Computed properties of Ce2IrPtSi2 (Imm2)

Ce2IrPtSi2 was built from CePtSi (I41md) by making a 1 + 1 superlattice of Pt and Ir (001) planes.

The geometry is from r2SCAN (our DFT code, 500 eV cutoff) under symmetry constraints. Values from the hybrid HSE06 (our DFT code), PBEsol (our DFT code) and the machine-learned potential PET-OMat-S follow a separate relaxation.

Computing times, on virtual CPUs of a shared AMD EPYC server
Method | k-points | One run
r2SCAN (our DFT code) | 10×10×10 | 88 s on 4 CPUs
r2SCAN (VASP) | 10×10×10 | not given
PBEsol (our DFT code) | 10×10×10 | 56 s on 4 CPUs
r2SCAN+rVV10 (VASP) | 10×10×10 | not given
TM (VASP) | 10×10×10 | not given
HSE12s (our DFT code) | 8×8×8 | 3.9 min on 16 CPUs
HSE06 (our DFT code) | 8×8×8 | 3.3 min on 12 CPUs
PET-OMat-S | n/a | under 1 s on 1 CPU
One run is the wall time to compute the 6-atom cell from scratch, at fixed geometry with those k-points, plus any analysis of its bands, orbitals and charges, which differs between methods.

HSE06 tends to make a metal's bands too wide and its moments too large, so a GGA is often nearer to measurement. The density of states is a broadened average over interpolated bands, and can be 20% or more from the value at the Fermi level itself.

The crystal is orthorhombic, Imm2 (No. 44), with a = 4.091 Å, b = 4.125 Å, c = 14.578 Å. Its sites are Si 2a (0, 0, 0.5789), 2b (0, 1/2, 0.3306); Ce 2a (0, 0, 0.9950), 2b (1/2, 0, 0.2542); Ir 2a (0, 0, 0.4139); Pt 2b (0, 1/2, 0.1645).

At 0 K, PET-OMat-S finds no imaginary vibration in a supercell of 24 atoms.

Formation energy (eV/atom): r2SCAN gives −1.086, HSE06 gives −1.157, PBEsol gives −0.979, PET-OMat-S gives −1.025
Volume per atom (Å³): r2SCAN gives 20.50, HSE06 gives 19.95, PBEsol gives 19.97, PET-OMat-S gives 20.76
Bulk modulus (GPa): PET-OMat-S gives 120
Density of states within 0.4 eV of E_F (states/eV per atom): r2SCAN gives 2.27, HSE06 gives 0.76, PBEsol gives 2.43

It has no band gap in r2SCAN, and the states at the Fermi level are mainly Ce f. It has none in HSE12s or HSE06 either.